Relaxed structures: ZnInAlSeTe3

In ZnInAlSeTe3, every In atom was replaced by Sc, Y, Lu or Bi. Each began in the structure of ZnInAlSeTe3, and the atoms and the lattice relaxed within its symmetry.

ZnInAlSeTe3 (P1), relaxed in PBEsol (VASP):
7
Lattice="5.8924 -0.0019 -0.0062 0.0527 5.8853 0.0036 2.9033 2.9055 6.0021" pbc="T T T"
Zn 0.006 0.011 0.002
Al 3.094 2.828 0.016
Se 4.326 1.293 1.433
Te 1.74 4.514 1.543
In 5.879 2.818 2.919
Te 4.278 4.54 4.423
Te 7.62 7.071 4.43

ZnBiAlSeTe3 (P1), held on the lattice of ZnInAlSeTe3, relaxed in PBEsol (VASP):
7
Lattice="5.893 -0.0018 -0.0059 0.0528 5.8855 0.0038 2.9038 2.9059 6.002" pbc="T T T"
Zn 0.054 0.045 0.025
Al 3.105 2.862 0.029
Se 4.11 1.088 1.289
Te 1.866 4.635 1.582
Bi 5.833 2.753 2.876
Te 4.22 4.678 4.463
Te 7.761 7.015 4.502
